Relaxed structures: Ga3NAsSb

In Ga3NAsSb, every Ga atom was replaced by B, Al or In. Each began in the structure of Ga3NAsSb, and the atoms and the lattice relaxed within its symmetry.

Al3NAsSb (P3m1), held on the lattice of Ga3NAsSb, relaxed in PBEsol (doubtful: the result may have an error that comes from the set-up or the analysis):
{"group": "P3m1", "cell": {"a": 3.843, "c": 19.204}, "sites": [["Al", "1a", 0, 0, 0.5438], ["Al", "1a", 0, 0, 0.9886], ["Al", "1b", "1/3", "2/3", 0.1636], ["Al", "1b", "1/3", "2/3", 0.6656], ["Al", "1c", "2/3", "1/3", 0.3677], ["Al", "1c", "2/3", "1/3", 0.7832], ["As", "1a", 0, 0, 0.1159], ["As", "1c", "2/3", "1/3", 0.4932], ["N", "1a", 0, 0, 0.6414], ["N", "1b", "1/3", "2/3", 0.7628], ["Sb", "1b", "1/3", "2/3", 0.3012], ["Sb", "1c", "2/3", "1/3", 0.923]]}
